Relaxed structures: GaAlO3

Shear strain was applied to GaAlO3 between [001] and [010]. The strain is the decrease of the right angle between them, in hundredths of a radian. Indices refer to the conventional cell of the ordered crystal (Cm). Only the atoms relaxed in the strained cells.

GaAlO3 (Cm), +1.2% shear strain between [001] and [010], relaxed in PBE (VASP):
10
Lattice="0.0181 3.0114 0 -5.7724 -0.0346 0 1.4438 -1.497 5.9358" pbc="T T T"
O -1.499 1.503 0.013
O -4.28 1.473 0.121
Al -4.332 -0.032 1.094
O -0.166 -0.004 1.883
Al -1.342 1.504 1.877
O -2.751 -0.02 2.011
O -1.531 1.494 3.819
O -4.164 1.487 3.968
Ga -2.947 -0.02 4.063
Ga 0.016 1.511 4.894

GaAlO3 (Cm), +2.4% shear strain between [001] and [010], relaxed in PBE (VASP):
10
Lattice="0.0361 3.0114 0 -5.7724 -0.0693 0 1.4347 -1.4883 5.9358" pbc="T T T"
O -1.49 1.5 0.014
O -4.271 1.441 0.12
Al -4.332 -0.065 1.093
O -0.166 -0.007 1.882
Al -1.331 1.503 1.878
O -2.752 -0.041 2.012
O -1.521 1.482 3.818
O -4.156 1.469 3.969
Ga -2.948 -0.041 4.062
Ga 0.024 1.517 4.895

GaAlO3 (Cm), +3.6% shear strain between [001] and [010], relaxed in PBE (VASP):
10
Lattice="0.0542 3.0114 0 -5.7724 -0.1039 0 1.4257 -1.4796 5.9358" pbc="T T T"
O -1.482 1.498 0.016
O -4.261 1.407 0.118
Al -4.331 -0.098 1.091
O -0.165 -0.01 1.881
Al -1.319 1.502 1.878
O -2.755 -0.062 2.013
O -1.51 1.47 3.818
O -4.148 1.451 3.97
Ga -2.95 -0.061 4.061
Ga 0.032 1.523 4.897
